Crystal record: Li4Ti2SnSiO10 (P-4m2)

This crystal was modelled from Li2TiGeO5 (P4/nmm) by replacing 50% of the Ge by Si in an ordered pattern, then replacing Ge by Sn.

The geometry is from PBEsol (VASP, 520 eV cutoff) under symmetry constraints. Single-point runs followed with r2SCAN (VASP). Values from the machine-learned potential SevenNet-l3i5 follow a separate relaxation.

Computing times, on virtual CPUs of a shared server
Method | k-points | One run
PBEsol (VASP) | 3×3×5 | 3 min on 1 CPU
r2SCAN (VASP) | 3×3×5 | 5.5 min on 1 CPU
SevenNet-l3i5 | n/a | 1.1 s on 1 CPU
One run is the wall time to compute the 18-atom cell from scratch, at fixed geometry with those k-points, plus any analysis of its bands, orbitals and charges, which differs between methods.

A machine-learned potential finds that this structure, once disturbed, distorts and gains at least 7 meV per atom.

The crystal is tetragonal (P-4m2). Its primitive cell in extended XYZ format, in Å:
18
Lattice="6.6407 0 0 0 6.6407 0 0 0 4.4721" pbc="T T T"
Li 4.885 1.756 2.236
Li 1.756 1.756 2.236
Li 1.756 4.885 2.236
Li 4.885 4.885 2.236
O 3.32 4.662 3.513
O 3.32 1.979 3.513
O 3.32 0 1.181
O 0 3.32 3.291
O 4.662 3.32 0.959
O 0 5.118 1.206
O 0 1.523 1.206
O 1.979 3.32 0.959
O 5.118 0 3.266
O 1.523 0 3.266
Ti 0 3.32 0.53
Ti 3.32 0 3.942
Si 3.32 3.32 0
Sn 0 0 0

At 0 K, SevenNet-l3i5 finds it unstable, with imaginary vibration at the zone centre (down to 95i cm⁻¹).

Property | PBEsol | SevenNet-l3i5 | r2SCAN
Band gap (eV) | 3.26 | n/a | 3.90
Formation energy (eV/atom) | −2.532 | −2.446 | n/a
Volume per atom (Å³) | 10.96 | 11.44 | n/a
Harmonic-mean electron mass (m_e) | 2.198 | n/a | 2.117

In PBEsol the gap is indirect; the valence edge is mainly O p; the conduction edge is mainly Ti d and Sn s. The force field rigid-ion Morse has no result, as it relaxes the crystal to another structure.